Relaxed structures: RuAl2

In RuAl2, one Ru atom in 9 was replaced by Mg or Sb. All runs used one cell of 27 atoms, in which the atoms and the lattice relaxed.

RuAl2 (I4/mmm), relaxed in OFR2 (VASP):
{"group": "I4/mmm", "cell": {"a": 3.121, "c": 8.401}, "sites": [["Al", "4e", 0, 0, 0.3406], ["Ru", "2a", 0, 0, 0]]}

RuAl2 (I4/mmm), relaxed in HISS (our DFT code):
{"group": "I4/mmm", "cell": {"a": 3.1, "c": 8.401}, "sites": [["Al", "4e", 0, 0, 0.3422], ["Ru", "2a", 0, 0, 0]]}

Mg substituting for Ru in RuAl2 (I4/mmm), 1 in 9, relaxed in r2SCAN (our DFT code):
{"group": "I4/mmm", "cell": {"a": 9.424, "c": 8.505}, "sites": [["Al", "4e", 0, 0, 0.3455], ["Al", "16m", 0.1702, 0.1702, 0.1614], ["Al", "16n", 0, 0.334, 0.3414], ["Mg", "2a", 0, 0, 0], ["Ru", "8h", 0.1665, 0.1665, 0.5], ["Ru", "8i", 0, 0.3319, 0]]}

Mg substituting for Ru in RuAl2 (I4/mmm), 1 in 9, relaxed in PBEsol (our DFT code):
{"group": "I4/mmm", "cell": {"a": 9.43, "c": 8.477}, "sites": [["Al", "4e", 0, 0, 0.3453], ["Al", "16m", 0.1705, 0.1705, 0.1613], ["Al", "16n", 0, 0.334, 0.3414], ["Mg", "2a", 0, 0, 0], ["Ru", "8h", 0.1663, 0.1663, 0.5], ["Ru", "8i", 0, 0.3322, 0]]}

Mg substituting for Ru in RuAl2 (I4/mmm), 1 in 9, relaxed in OFR2 (VASP):
{"group": "I4/mmm", "cell": {"a": 9.417, "c": 8.463}, "sites": [["Al", "4e", 0, 0, 0.3451], ["Al", "16m", 0.1702, 0.1702, 0.1616], ["Al", "16n", 0, 0.3339, 0.341], ["Mg", "2a", 0, 0, 0], ["Ru", "8h", 0.1663, 0.1663, 0.5], ["Ru", "8i", 0, 0.3321, 0]]}

Mg substituting for Ru in RuAl2 (I4/mmm), 1 in 9, relaxed in HSE06 (our DFT code):
{"group": "I4/mmm", "cell": {"a": 9.4, "c": 8.489}, "sites": [["Al", "4e", 0, 0, 0.3464], ["Al", "16m", 0.1704, 0.1704, 0.1605], ["Al", "16n", 0, 0.3341, 0.3424], ["Mg", "2a", 0, 0, 0], ["Ru", "8h", 0.1666, 0.1666, 0.5], ["Ru", "8i", 0, 0.3322, 0]]}

Mg substituting for Ru in RuAl2 (I4/mmm), 1 in 9, relaxed in HISS (our DFT code):
{"group": "I4/mmm", "cell": {"a": 9.354, "c": 8.47}, "sites": [["Al", "4e", 0, 0, 0.347], ["Al", "16m", 0.1702, 0.1702, 0.1603], ["Al", "16n", 0, 0.3342, 0.3427], ["Mg", "2a", 0, 0, 0], ["Ru", "8h", 0.1667, 0.1667, 0.5], ["Ru", "8i", 0, 0.3322, 0]]}

Sb substituting for Ru in RuAl2 (I4/mmm), 1 in 9, spin-polarized, relaxed in r2SCAN (our DFT code) (doubtful):
{"group": "Fmm2", "cell": {"a": 8.345, "b": 13.558, "c": 13.699}, "sites": [["Al", "8d", 0.1503, 0, 0.5081], ["Al", "8d", 0.1536, 0, 0.8436], ["Al", "8d", 0.1765, 0, 0.1937], ["Al", "16e", 0.1596, 0.1674, 0.6594], ["Al", "16e", 0.1615, 0.1661, 0.3263], ["Al", "16e", 0.1626, 0.1742, 0.9894], ["Ru", "4a", 0, 0, 0.3407], ["Ru", "4a", 0, 0, 0.6731], ["Ru", "8c", 0, 0.162, 0.158], ["Ru", "8c", 0, 0.1677, 0.4946], ["Ru", "8c", 0, 0.1699, 0.8258], ["Sb", "4a", 0, 0, 0.0313]]}

Sb substituting for Ru in RuAl2 (I4/mmm), 1 in 9, spin-polarized, relaxed in PBEsol (our DFT code) (doubtful):
{"group": "Fmm2", "cell": {"a": 8.363, "b": 13.524, "c": 13.641}, "sites": [["Al", "8d", 0.1496, 0, 0.508], ["Al", "8d", 0.1537, 0, 0.8434], ["Al", "8d", 0.1777, 0, 0.1926], ["Al", "16e", 0.1589, 0.1677, 0.6597], ["Al", "16e", 0.1611, 0.1664, 0.3264], ["Al", "16e", 0.163, 0.174, 0.99], ["Ru", "4a", 0, 0, 0.3395], ["Ru", "4a", 0, 0, 0.6743], ["Ru", "8c", 0, 0.1614, 0.1577], ["Ru", "8c", 0, 0.1683, 0.4944], ["Ru", "8c", 0, 0.1692, 0.8265], ["Sb", "4a", 0, 0, 0.0302]]}
